Relaxed structures: SrRhAg2F8

Hydrostatic pressure was applied to SrRhAg2F8. The atoms and the lattice relaxed at each pressure.

SrRhAg2F8 (I-4m2), spin-polarized, unstable to distortion according to a learned potential, relaxed in r2SCAN:
{"group": "I-4m2", "cell": {"a": 5.501, "c": 10.792}, "sites": [["Ag", "2a", 0, 0, 0], ["Ag", "2d", 0, 0.5, 0.75], ["F", "16j", 0.2216, 0.2741, 0.1375], ["Rh", "2c", 0, 0.5, 0.25], ["Sr", "2b", 0, 0, 0.5]]}

SrRhAg2F8 (I-4m2), spin-polarized, unstable to distortion according to a learned potential, relaxed in PBEsol:
{"group": "I-4m2", "cell": {"a": 5.474, "c": 10.777}, "sites": [["Ag", "2a", 0, 0, 0], ["Ag", "2d", 0, 0.5, 0.75], ["F", "16j", 0.2214, 0.2746, 0.1374], ["Rh", "2c", 0, 0.5, 0.25], ["Sr", "2b", 0, 0, 0.5]]}

SrRhAg2F8 (I-4m2), at 2 GPa, spin-polarized, relaxed in r2SCAN:
{"group": "I-4m2", "cell": {"a": 5.459, "c": 10.727}, "sites": [["Ag", "2a", 0, 0, 0], ["Ag", "2d", 0, 0.5, 0.75], ["F", "16j", 0.2224, 0.2726, 0.1372], ["Rh", "2c", 0, 0.5, 0.25], ["Sr", "2b", 0, 0, 0.5]]}

SrRhAg2F8 (I-4m2), at 2 GPa, spin-polarized, relaxed in PBEsol:
{"group": "I-4m2", "cell": {"a": 5.431, "c": 10.714}, "sites": [["Ag", "2a", 0, 0, 0], ["Ag", "2d", 0, 0.5, 0.75], ["F", "16j", 0.2223, 0.2731, 0.1372], ["Rh", "2c", 0, 0.5, 0.25], ["Sr", "2b", 0, 0, 0.5]]}

SrRhAg2F8 (I-4m2), at 4 GPa, spin-polarized, relaxed in r2SCAN:
{"group": "I-4m2", "cell": {"a": 5.421, "c": 10.672}, "sites": [["Ag", "2a", 0, 0, 0], ["Ag", "2d", 0, 0.5, 0.75], ["F", "16j", 0.2231, 0.2713, 0.137], ["Rh", "2c", 0, 0.5, 0.25], ["Sr", "2b", 0, 0, 0.5]]}

SrRhAg2F8 (I-4m2), at 4 GPa, spin-polarized, relaxed in PBEsol:
{"group": "I-4m2", "cell": {"a": 5.393, "c": 10.653}, "sites": [["Ag", "2a", 0, 0, 0], ["Ag", "2d", 0, 0.5, 0.75], ["F", "16j", 0.223, 0.2718, 0.137], ["Rh", "2c", 0, 0.5, 0.25], ["Sr", "2b", 0, 0, 0.5]]}

SrRhAg2F8 (I-4m2), at 6 GPa, spin-polarized, relaxed in r2SCAN:
{"group": "I-4m2", "cell": {"a": 5.388, "c": 10.62}, "sites": [["Ag", "2a", 0, 0, 0], ["Ag", "2d", 0, 0.5, 0.75], ["F", "16j", 0.2238, 0.2702, 0.1368], ["Rh", "2c", 0, 0.5, 0.25], ["Sr", "2b", 0, 0, 0.5]]}

SrRhAg2F8 (I-4m2), at 6 GPa, spin-polarized, relaxed in PBEsol:
{"group": "I-4m2", "cell": {"a": 5.359, "c": 10.599}, "sites": [["Ag", "2a", 0, 0, 0], ["Ag", "2d", 0, 0.5, 0.75], ["F", "16j", 0.2236, 0.2708, 0.1368], ["Rh", "2c", 0, 0.5, 0.25], ["Sr", "2b", 0, 0, 0.5]]}

SrRhAg2F8 (I-4m2), at 8 GPa, spin-polarized, relaxed in r2SCAN (doubtful):
{"group": "I-4m2", "cell": {"a": 5.357, "c": 10.571}, "sites": [["Ag", "2a", 0, 0, 0], ["Ag", "2d", 0, 0.5, 0.75], ["F", "16j", 0.2243, 0.2693, 0.1366], ["Rh", "2c", 0, 0.5, 0.25], ["Sr", "2b", 0, 0, 0.5]]}

SrRhAg2F8 (I-4m2), at 8 GPa, spin-polarized, relaxed in PBEsol:
{"group": "I-4m2", "cell": {"a": 5.329, "c": 10.55}, "sites": [["Ag", "2a", 0, 0, 0], ["Ag", "2d", 0, 0.5, 0.75], ["F", "16j", 0.2241, 0.2698, 0.1366], ["Rh", "2c", 0, 0.5, 0.25], ["Sr", "2b", 0, 0, 0.5]]}
